Relaxed structures: NbWSe2Te2

The amount of Sb in NbWSe2Te2 was varied, by putting it in place of one Te atom in cells of 24 and 12 atoms. In each cell the atoms and the lattice relaxed.

NbWSe2Te2 (P-6m2), relaxed in r2SCAN+D3(BJ):
{"group": "P-6m2", "cell": {"a": 3.45, "c": 13.748}, "sites": [["Nb", "1f", "2/3", "1/3", 0.5], ["Se", "2i", "2/3", "1/3", 0.1173], ["Te", "2h", "1/3", "2/3", 0.3601], ["W", "1c", "1/3", "2/3", 0]]}

Sb substituting for Te in NbWSe2Te2 (P-6m2), 12.5% Sb, relaxed in r2SCAN+D3(BJ):
{"group": "P3m1", "cell": {"a": 6.797, "c": 14.018}, "sites": [["Nb", "1c", "2/3", "1/3", 0.4999], ["Nb", "3d", 0.1574, 0.3149, 0.4963], ["Sb", "1a", 0, 0, 0.6549], ["Se", "1c", "2/3", "1/3", 0.1171], ["Se", "1c", "2/3", "1/3", 0.8842], ["Se", "3d", 0.1668, 0.3335, 0.1169], ["Se", "3d", 0.1668, 0.3337, 0.8845], ["Te", "1a", 0, 0, 0.3507], ["Te", "3d", 0.0018, 0.5009, 0.3605], ["Te", "3d", 0.5, 0, 0.6386], ["W", "1a", 0, 0, 0.0006], ["W", "3d", 0.5001, 0.0002, 0.0007]]}

Sb substituting for Te in NbWSe2Te2 (P-6m2), 12.5% Sb, relaxed in PBE+D3(BJ):
{"group": "P3m1", "cell": {"a": 6.73, "c": 13.68}, "sites": [["Nb", "1c", "2/3", "1/3", 0.5002], ["Nb", "3d", 0.1601, 0.3202, 0.4965], ["Sb", "1a", 0, 0, 0.6593], ["Se", "1c", "2/3", "1/3", 0.1216], ["Se", "1c", "2/3", "1/3", 0.8792], ["Se", "3d", 0.1668, 0.3335, 0.1215], ["Se", "3d", 0.1669, 0.3337, 0.8797], ["Te", "1a", 0, 0, 0.3476], ["Te", "3d", 0.0009, 0.5004, 0.3549], ["Te", "3d", 0.5003, 0.0005, 0.6441], ["W", "1a", 0, 0, 0.0005], ["W", "3d", 0.5002, 0.0003, 0.0006]]}

Sb substituting for Te in NbWSe2Te2 (P-6m2), 12.5% Sb, relaxed in r2SCAN+rVV10:
{"group": "P3m1", "cell": {"a": 6.808, "c": 14.098}, "sites": [["Nb", "1c", "2/3", "1/3", 0.4999], ["Nb", "3d", 0.1578, 0.3156, 0.4962], ["Sb", "1a", 0, 0, 0.6541], ["Se", "1c", "2/3", "1/3", 0.1165], ["Se", "1c", "2/3", "1/3", 0.8849], ["Se", "3d", 0.1667, 0.3335, 0.1164], ["Se", "3d", 0.1669, 0.3337, 0.8851], ["Te", "1a", 0, 0, 0.3517], ["Te", "3d", 0.0018, 0.5009, 0.3611], ["Te", "3d", 0.5001, 0.0002, 0.6378], ["W", "1a", 0, 0, 0.0007], ["W", "3d", 0.5001, 0.0002, 0.0008]]}

Sb substituting for Te in NbWSe2Te2 (P-6m2), 25% Sb, relaxed in r2SCAN+D3(BJ):
12
Lattice="3.3821 0 0 -1.6911 2.929 0 0 0 28.2037" pbc="T T T"
Se 1.691 0.976 1.579
Te 0 1.953 4.973
Nb 1.691 0.976 6.912
Sb 0 1.953 9.139
Se 1.691 0.976 12.551
W 0 1.953 14.187
Se 1.691 0.976 15.822
Te 0 1.953 19.201
Nb 1.691 0.976 21.168
Te 0 1.953 23.134
Se 1.691 0.976 26.511
W 0 1.953 28.147

Sb substituting for Te in NbWSe2Te2 (P-6m2), 25% Sb, relaxed in PBE+D3(BJ):
12
Lattice="3.3406 0 0 -1.6703 2.8931 0 0 0 27.5488" pbc="T T T"
Se 1.67 0.964 1.618
Te 0 1.929 4.801
Nb 1.67 0.964 6.766
Sb 0 1.929 9.004
Se 1.67 0.964 12.174
W 0 1.929 13.84
Se 1.67 0.964 15.502
Te 0 1.929 18.658
Nb 1.67 0.964 20.673
Te 0 1.929 22.685
Se 1.67 0.964 25.841
W 0 1.929 27.504

Sb substituting for Te in NbWSe2Te2 (P-6m2), 25% Sb, relaxed in r2SCAN+rVV10:
12
Lattice="3.386 0 0 -1.693 2.9324 0 0 0 28.3647" pbc="T T T"
Se 1.693 0.977 1.58
Te 0 1.955 5.011
Nb 1.693 0.977 6.951
Sb 0 1.955 9.183
Se 1.693 0.977 12.631
W 0 1.955 14.268
Se 1.693 0.977 15.904
Te 0 1.955 19.317
Nb 1.693 0.977 21.288
Te 0 1.955 23.258
Se 1.693 0.977 26.672
W 0 1.955 28.309
